Trigonal Zn4SeSTe2 from first principles

Zn4SeSTe2 was derived from Cd2SeTe (P3m1; itself made from CdSe by substitution) by replacing Cd by Zn, then making a 1 + 1 superlattice of Se and S (0001) planes.

Method
Structure relaxed by PBE in the program GPAW. Also run on that structure: the hybrid HSE03 (VASP) and GLLB-SC (GPAW). Relaxed separately: the machine-learned potential PET-OMat-S.

Computing times, on virtual CPUs of a shared server
Method | k-points | One run
PBE (GPAW) | 7×7×2 | 2.6 min on 2 CPUs
GLLB-SC (GPAW) | 7×7×2 | 53 s on 2 CPUs
HSE03 (VASP) | 4×4×1 | not given
PET-OMat-S | n/a | under 1 s on 1 CPU
One run is the wall time to compute the 8-atom cell from scratch, at fixed geometry with those k-points, plus any analysis of its bands, orbitals and charges, which differs between methods.

Spin-orbit coupling is left out of the properties listed below, though the crystal holds Te. The formation energy's elemental references include the S8 molecule.

Structure
The crystal is trigonal, P3m1 (No. 156), with a = 4.154 Å, c = 13.639 Å. Its sites are S 1a (0, 0, 0.3116); Se 1a (0, 0, 0.8122); Zn 1c (2/3, 1/3, 0.2638), 1c (2/3, 1/3, 0.7549), 1a (0, 0, 0.4842), 1a (0, 0, 0.9938); Te 1c (2/3, 1/3, 0.0682), 1c (2/3, 1/3, 0.5596).

Stability
At 0 K, PBE finds no imaginary vibration at the zone centre.

Properties
Band gap (eV): PBE gives 0.37, HSE03 gives 1.11, GLLB-SC gives 0.88
Formation energy (eV/atom): PBE gives −0.560, PET-OMat-S gives −0.565
Volume per atom (Å³): PBE gives 25.48, PET-OMat-S gives 25.71
Bulk modulus (GPa): PBE gives 51, PET-OMat-S gives 51
Harmonic-mean electron mass (m_e): PBE gives 0.101
Harmonic-mean hole mass (m_e): PBE gives 0.22
Shear modulus (GPa): PBE gives 25, PET-OMat-S gives 22

In PBE the gap is direct in this ordered cell; the valence edge is mainly Te p. The force field Stillinger-Weber disagrees on the bulk modulus, giving 87 GPa.